Relaxed structures: C3H2F6O4S2

Hydrostatic pressure was applied to C3H2F6O4S2. The atoms and the lattice relaxed at each pressure.

C3H2F6O4S2 (P21), relaxed in HSE06+D3 (VASP):
{"group": "P2_1", "cell": {"a": 5.333, "b": 9.188, "c": 9.154, "beta": 105.2}, "sites": [["C", "2a", 0.1118, 0.5631, 0.5838], ["C", "2a", 0.1838, 0.6685, 0.8797], ["C", "2a", 0.2859, 0.7125, 0.1935], ["F", "2a", 0.0447, 0.6786, 0.194], ["F", "2a", 0.0783, 0.4427, 0.657], ["F", "2a", 0.1162, 0.1214, 0.4836], ["F", "2a", 0.2413, 0.5318, 0.4823], ["F", "2a", 0.3879, 0.802, 0.3079], ["F", "2a", 0.4297, 0.5929, 0.2065], ["H", "2a", 0.0285, 0.1702, 0.1569], ["H", "2a", 0.2551, 0.5637, 0.9303], ["O", "2a", 0.0955, 0.9198, 0.9939], ["O", "2a", 0.2491, 0.8369, 0.6599], ["O", "2a", 0.4298, 0.1415, 0.2462], ["O", "2a", 0.4482, 0.3448, 0.9728], ["S", "2a", 0.2879, 0.8103, 0.0156], ["S", "2a", 0.3126, 0.6959, 0.7203]]}

C3H2F6O4S2 (P21), relaxed in rVV10 (our DFT code):
{"group": "P2_1", "cell": {"a": 5.246, "b": 9.094, "c": 9.073, "beta": 103.09}, "sites": [["C", "2a", 0.1072, 0.5599, 0.5723], ["C", "2a", 0.1866, 0.6701, 0.8768], ["C", "2a", 0.2984, 0.7116, 0.1978], ["F", "2a", 0.0493, 0.6835, 0.2029], ["F", "2a", 0.0509, 0.4434, 0.651], ["F", "2a", 0.1129, 0.1264, 0.5011], ["F", "2a", 0.2483, 0.5157, 0.4737], ["F", "2a", 0.4112, 0.799, 0.3145], ["F", "2a", 0.434, 0.5853, 0.2043], ["H", "2a", 0.0278, 0.1786, 0.1551], ["H", "2a", 0.251, 0.562, 0.9255], ["O", "2a", 0.1239, 0.9336, 0.9975], ["O", "2a", 0.2606, 0.8429, 0.6497], ["O", "2a", 0.4143, 0.3394, 0.9784], ["O", "2a", 0.4168, 0.1356, 0.2614], ["S", "2a", 0.3096, 0.8135, 0.0152], ["S", "2a", 0.3198, 0.6959, 0.7095]]}

C3H2F6O4S2 (P21), relaxed in r2SCAN+D3(BJ) (our DFT code):
{"group": "P2_1", "cell": {"a": 5.278, "b": 9.097, "c": 9.009, "beta": 103.49}, "sites": [["C", "2a", 0.1057, 0.5618, 0.5764], ["C", "2a", 0.1841, 0.6695, 0.8788], ["C", "2a", 0.2949, 0.7121, 0.1972], ["F", "2a", 0.051, 0.6843, 0.2017], ["F", "2a", 0.0561, 0.4451, 0.6535], ["F", "2a", 0.1136, 0.1258, 0.4946], ["F", "2a", 0.2418, 0.5216, 0.4768], ["F", "2a", 0.4055, 0.7988, 0.3126], ["F", "2a", 0.4283, 0.5878, 0.2048], ["H", "2a", 0.0282, 0.1764, 0.1531], ["H", "2a", 0.2494, 0.5625, 0.9279], ["O", "2a", 0.1203, 0.9294, 0.9981], ["O", "2a", 0.2545, 0.8402, 0.6534], ["O", "2a", 0.4254, 0.3381, 0.9773], ["O", "2a", 0.4277, 0.1363, 0.2577], ["S", "2a", 0.3041, 0.8115, 0.0161], ["S", "2a", 0.3134, 0.6952, 0.7129]]}

C3H2F6O4S2 (P21), at 1 GPa, relaxed in HSE06+D3 (VASP):
{"group": "P2_1", "cell": {"a": 5.113, "b": 8.966, "c": 8.89, "beta": 101.96}, "sites": [["C", "2a", 0.1122, 0.5611, 0.5743], ["C", "2a", 0.1868, 0.673, 0.8763], ["C", "2a", 0.3054, 0.7095, 0.195], ["F", "2a", 0.0522, 0.4459, 0.6549], ["F", "2a", 0.0547, 0.6784, 0.2013], ["F", "2a", 0.1077, 0.1264, 0.5012], ["F", "2a", 0.2593, 0.5148, 0.4767], ["F", "2a", 0.4141, 0.7969, 0.3121], ["F", "2a", 0.4459, 0.5845, 0.2006], ["H", "2a", 0.0306, 0.1842, 0.152], ["H", "2a", 0.2456, 0.5625, 0.9233], ["O", "2a", 0.1418, 0.9338, 0.0032], ["O", "2a", 0.2557, 0.842, 0.6468], ["O", "2a", 0.4052, 0.3334, 0.982], ["O", "2a", 0.4174, 0.1407, 0.2662], ["S", "2a", 0.3185, 0.6976, 0.7074], ["S", "2a", 0.3188, 0.8114, 0.0151]]}

C3H2F6O4S2 (P21), at 1 GPa, relaxed in rVV10 (our DFT code):
{"group": "P2_1", "cell": {"a": 5.051, "b": 8.906, "c": 8.901, "beta": 100.62}, "sites": [["C", "2a", 0.1089, 0.5578, 0.5676], ["C", "2a", 0.1888, 0.6739, 0.8762], ["C", "2a", 0.3169, 0.7086, 0.1992], ["F", "2a", 0.0366, 0.4445, 0.6517], ["F", "2a", 0.0594, 0.6786, 0.2069], ["F", "2a", 0.1075, 0.1273, 0.5113], ["F", "2a", 0.2642, 0.5045, 0.472], ["F", "2a", 0.4286, 0.7963, 0.3173], ["F", "2a", 0.4573, 0.5802, 0.2021], ["H", "2a", 0.0304, 0.1902, 0.1481], ["H", "2a", 0.2433, 0.5611, 0.9218], ["O", "2a", 0.1629, 0.9442, 0.0061], ["O", "2a", 0.2582, 0.8478, 0.6413], ["O", "2a", 0.3774, 0.33, 0.9862], ["O", "2a", 0.4051, 0.139, 0.2753], ["S", "2a", 0.3227, 0.6985, 0.7014], ["S", "2a", 0.3363, 0.8138, 0.0155]]}

C3H2F6O4S2 (P21), at 1 GPa, relaxed in r2SCAN+D3(BJ) (our DFT code):
{"group": "P2_1", "cell": {"a": 5.039, "b": 8.893, "c": 8.811, "beta": 100.54}, "sites": [["C", "2a", 0.1065, 0.56, 0.5703], ["C", "2a", 0.1881, 0.6733, 0.8783], ["C", "2a", 0.3171, 0.7084, 0.199], ["F", "2a", 0.0358, 0.4477, 0.6535], ["F", "2a", 0.0631, 0.6791, 0.2072], ["F", "2a", 0.1077, 0.1279, 0.5081], ["F", "2a", 0.2605, 0.5085, 0.475], ["F", "2a", 0.4279, 0.7952, 0.316], ["F", "2a", 0.4554, 0.5816, 0.202], ["H", "2a", 0.0304, 0.1881, 0.1439], ["H", "2a", 0.2448, 0.5612, 0.9234], ["O", "2a", 0.1655, 0.9408, 0.0079], ["O", "2a", 0.2508, 0.8464, 0.644], ["O", "2a", 0.3816, 0.3269, 0.9864], ["O", "2a", 0.4135, 0.1411, 0.2755], ["S", "2a", 0.3167, 0.6987, 0.7031], ["S", "2a", 0.3357, 0.8115, 0.0164]]}

C3H2F6O4S2 (P21), at 2 GPa, relaxed in HSE06+D3 (VASP):
{"group": "P2_1", "cell": {"a": 4.983, "b": 8.806, "c": 8.787, "beta": 100.43}, "sites": [["C", "2a", 0.1144, 0.5604, 0.5736], ["C", "2a", 0.1888, 0.6748, 0.8786], ["C", "2a", 0.3136, 0.7055, 0.1982], ["F", "2a", 0.0456, 0.4461, 0.6572], ["F", "2a", 0.0571, 0.6723, 0.2051], ["F", "2a", 0.1043, 0.1265, 0.506], ["F", "2a", 0.2727, 0.5093, 0.4785], ["F", "2a", 0.4203, 0.7933, 0.3168], ["F", "2a", 0.4586, 0.5791, 0.2014], ["H", "2a", 0.0325, 0.1889, 0.1439], ["H", "2a", 0.2455, 0.5611, 0.9225], ["O", "2a", 0.163, 0.9399, 0.012], ["O", "2a", 0.2434, 0.8481, 0.6444], ["O", "2a", 0.3836, 0.3281, 0.9827], ["O", "2a", 0.4099, 0.1495, 0.2741], ["S", "2a", 0.3174, 0.7022, 0.7045], ["S", "2a", 0.3335, 0.8112, 0.0185]]}

C3H2F6O4S2 (P21), at 2 GPa, relaxed in rVV10 (our DFT code):
{"group": "P2_1", "cell": {"a": 4.922, "b": 8.788, "c": 8.828, "beta": 99.12}, "sites": [["C", "2a", 0.1159, 0.0573, 0.5699], ["C", "2a", 0.1921, 0.1757, 0.8807], ["C", "2a", 0.3247, 0.2031, 0.203], ["F", "2a", 0.0378, 0.9441, 0.6562], ["F", "2a", 0.0615, 0.1682, 0.2092], ["F", "2a", 0.1009, 0.625, 0.5129], ["F", "2a", 0.2847, 0.0019, 0.4774], ["F", "2a", 0.4289, 0.2913, 0.3231], ["F", "2a", 0.4745, 0.0754, 0.2043], ["H", "2a", 0.0312, 0.6938, 0.1369], ["H", "2a", 0.2472, 0.0603, 0.9225], ["O", "2a", 0.183, 0.4482, 0.0179], ["O", "2a", 0.2345, 0.3539, 0.6413], ["O", "2a", 0.356, 0.8252, 0.9846], ["O", "2a", 0.3959, 0.6551, 0.2816], ["S", "2a", 0.3199, 0.2051, 0.7009], ["S", "2a", 0.3509, 0.3127, 0.0209]]}

C3H2F6O4S2 (P21), at 2 GPa, relaxed in r2SCAN+D3(BJ) (our DFT code):
{"group": "P2_1", "cell": {"a": 4.9, "b": 8.762, "c": 8.739, "beta": 99.09}, "sites": [["C", "2a", 0.1146, 0.5595, 0.5718], ["C", "2a", 0.1929, 0.6748, 0.8823], ["C", "2a", 0.3253, 0.7026, 0.2027], ["F", "2a", 0.037, 0.4474, 0.6574], ["F", "2a", 0.065, 0.6687, 0.2094], ["F", "2a", 0.0997, 0.1256, 0.5115], ["F", "2a", 0.2835, 0.5053, 0.4805], ["F", "2a", 0.429, 0.7903, 0.3216], ["F", "2a", 0.4728, 0.5763, 0.2043], ["H", "2a", 0.0303, 0.1908, 0.1332], ["H", "2a", 0.2514, 0.56, 0.9235], ["O", "2a", 0.1862, 0.9449, 0.0192], ["O", "2a", 0.2257, 0.853, 0.6438], ["O", "2a", 0.3585, 0.322, 0.9845], ["O", "2a", 0.4027, 0.1589, 0.2825], ["S", "2a", 0.3145, 0.706, 0.7021], ["S", "2a", 0.3511, 0.8103, 0.0216]]}

C3H2F6O4S2 (P21), at 4 GPa, relaxed in HSE06+D3 (VASP):
{"group": "P2_1", "cell": {"a": 4.767, "b": 8.606, "c": 8.714, "beta": 98.16}, "sites": [["C", "2a", 0.1244, 0.0614, 0.5785], ["C", "2a", 0.1932, 0.1774, 0.8862], ["C", "2a", 0.3208, 0.194, 0.2042], ["F", "2a", 0.0423, 0.9476, 0.6647], ["F", "2a", 0.0535, 0.1582, 0.2104], ["F", "2a", 0.0933, 0.6244, 0.5093], ["F", "2a", 0.3085, 0.0063, 0.4914], ["F", "2a", 0.4245, 0.2805, 0.3254], ["F", "2a", 0.4719, 0.0654, 0.2026], ["H", "2a", 0.0356, 0.6927, 0.1246], ["H", "2a", 0.254, 0.0593, 0.9221], ["O", "2a", 0.1917, 0.3589, 0.6477], ["O", "2a", 0.1951, 0.4452, 0.0318], ["O", "2a", 0.3492, 0.818, 0.9771], ["O", "2a", 0.3995, 0.6834, 0.2841], ["S", "2a", 0.3074, 0.2161, 0.7051], ["S", "2a", 0.3554, 0.3077, 0.0285]]}

C3H2F6O4S2 (P21), at 4 GPa, relaxed in rVV10 (our DFT code):
{"group": "P2_1", "cell": {"a": 4.738, "b": 8.621, "c": 8.758, "beta": 97.44}, "sites": [["C", "2a", 0.1284, 0.0584, 0.5769], ["C", "2a", 0.1961, 0.1784, 0.8889], ["C", "2a", 0.3276, 0.1914, 0.2095], ["F", "2a", 0.0425, 0.944, 0.6648], ["F", "2a", 0.0554, 0.1522, 0.2129], ["F", "2a", 0.0904, 0.6222, 0.5117], ["F", "2a", 0.3195, 0.0022, 0.4903], ["F", "2a", 0.426, 0.2778, 0.3332], ["F", "2a", 0.4862, 0.063, 0.2064], ["H", "2a", 0.0341, 0.6964, 0.1197], ["H", "2a", 0.256, 0.0594, 0.9238], ["O", "2a", 0.1815, 0.3622, 0.6462], ["O", "2a", 0.2071, 0.452, 0.0378], ["O", "2a", 0.3288, 0.8179, 0.9761], ["O", "2a", 0.3863, 0.6905, 0.2875], ["S", "2a", 0.3106, 0.2186, 0.704], ["S", "2a", 0.3671, 0.3097, 0.032]]}

C3H2F6O4S2 (P21), at 4 GPa, relaxed in r2SCAN+D3(BJ) (our DFT code):
{"group": "P2_1", "cell": {"a": 4.72, "b": 8.582, "c": 8.658, "beta": 97.62}, "sites": [["C", "2a", 0.1262, 0.0602, 0.5769], ["C", "2a", 0.1973, 0.1773, 0.8889], ["C", "2a", 0.3286, 0.1919, 0.2087], ["F", "2a", 0.041, 0.9469, 0.6641], ["F", "2a", 0.0595, 0.1535, 0.2124], ["F", "2a", 0.0904, 0.6232, 0.5119], ["F", "2a", 0.3156, 0.0049, 0.491], ["F", "2a", 0.4264, 0.2782, 0.3314], ["F", "2a", 0.4854, 0.0648, 0.2065], ["H", "2a", 0.0328, 0.693, 0.1186], ["H", "2a", 0.2604, 0.0589, 0.9239], ["O", "2a", 0.1782, 0.3611, 0.6474], ["O", "2a", 0.2081, 0.4491, 0.037], ["O", "2a", 0.3323, 0.8158, 0.9766], ["O", "2a", 0.3926, 0.6913, 0.2885], ["S", "2a", 0.307, 0.2185, 0.704], ["S", "2a", 0.3666, 0.3079, 0.0315]]}
